Magnetic moments of PbVB3O7 (Cmme)

The starting structure is that of CaAlB3O7 (Cmme), with Al replaced by V, and Ca replaced by Pb.

Method
VASP relaxed the atoms and the lattice in PBE+U, with PBE PAW potentials (B, O, V_pv, Pb_d), a 520 eV cutoff, Gaussian smearing of 0.05 eV, U = 3.25 eV on V d and 4×4×5 k-points along the computed cell's own vectors. r2SCAN was run once at that geometry, with no U, from the same starting spins. The spins are collinear and spin–orbit coupling is left out, so no moment has an orbital part. An atom's moment is the part within a sphere round it, so the atoms' moments needn't add up to the cell's. In a test, such moments on V to Ni lay typically 0.2 to 0.4 μB from measured ordered moments. In a test, a search of spin orders like the one below ended with antiparallel spins for three in four known antiferromagnets, and with parallel ones for seven in eight ferromagnets.

Computing times, on virtual CPUs of a shared Intel Xeon server
Method | k-points | Work | Runs | Total CPU time
PBE+U (VASP) | 4×4×5 | 1 cell of 24 atoms, relaxed | 4 | 70 min
r2SCAN (VASP) | 4×4×5 | 1 cell of 24 atoms, fixed geometry | 1 | 44 min
A total includes any relaxation, mostly from another method's geometry, and further runs for band edges, spin states, other properties or references, whose cells and meshes can differ.

The PBE+U formation energy is against the pure elements, each relaxed by the same method but with no U on V. It includes the fitted corrections of Wang et al. (2021) that the Materials Project uses: −0.687 eV for each O and −1.700 eV for each V. In a test on known compounds, such values lay typically 0.05 eV per atom from measured enthalpies, and over 0.18 in one case of ten. It doesn't show whether the crystal is stable against other compounds.

Structure
The crystal is orthorhombic (Cmme). Its 24-atom cell in fractional coordinates:
a, b, c = 7.305, 7.305, 4.679 Å; α, β, γ = 90°, 90°, 111.55°
B 0.8633 0.1367 0.4621
B 0.3633 0.6367 0.5379
B 0.25 0.25 0.5
B 0.6367 0.3633 0.4621
B 0.1367 0.8633 0.5379
B 0.75 0.75 0.5
O 0.1331 0.8669 0.2357
O 0.6331 0.3669 0.7643
O 0.2815 0.4282 0.6813
O 0.5718 0.7185 0.6813
O 0.2185 0.0718 0.6813
O 0.7185 0.5718 0.3187
O 0.9282 0.7815 0.6813
O 0.8669 0.1331 0.7643
O 0.4282 0.2815 0.3187
O 0.75 0.25 0.3443
O 0.25 0.75 0.6557
O 0.7815 0.9282 0.3187
O 0.0718 0.2185 0.3187
O 0.3669 0.6331 0.2357
V 0.5 0.5 0
V 0 0 0
Pb 0 0.5 0
Pb 0.5 0 0

Spin moments in μB, in the same order of atoms:
PBE+U: −0.01 0.01 0.00 0.01 −0.01 0.00 0.01 −0.01 −0.01 −0.01 0.01 −0.01 0.01 0.01 −0.01 0.00 0.00 0.01 0.01 −0.01 1.91 −1.91 0.00 0.00
r2SCAN: −0.01 0.01 0.00 0.01 −0.01 0.00 0.01 −0.01 0.00 0.00 0.00 0.00 0.00 0.01 0.00 0.00 0.00 0.00 0.00 −0.01 1.87 −1.87 0.00 0.00

Results
Net spin moment of the 24-atom cell: PBE+U gives 0.00 μB, r2SCAN gives 0.00 μB
Formation energy: PBE+U gives −2.590 eV/atom
Volume: PBE+U gives 9.68 Å³ per atom

In PBE+U the state given has antiparallel spins that cancel, and a gap at the computed k-points. Its spins started with sizes of 3 μB on V. The crystal was first relaxed from a start with parallel spins, and one other pattern of signs was then tried at that geometry. That lay 1 meV per atom of V below the first state, so it was relaxed in its turn and is the one given. The first had parallel spins, with a net moment of 4.00 μB for this cell. So small a difference leaves the true order open. The relaxation kept the symmetry of the atoms and their starting spins. Any distortions of under 0.02 Å were then averaged out.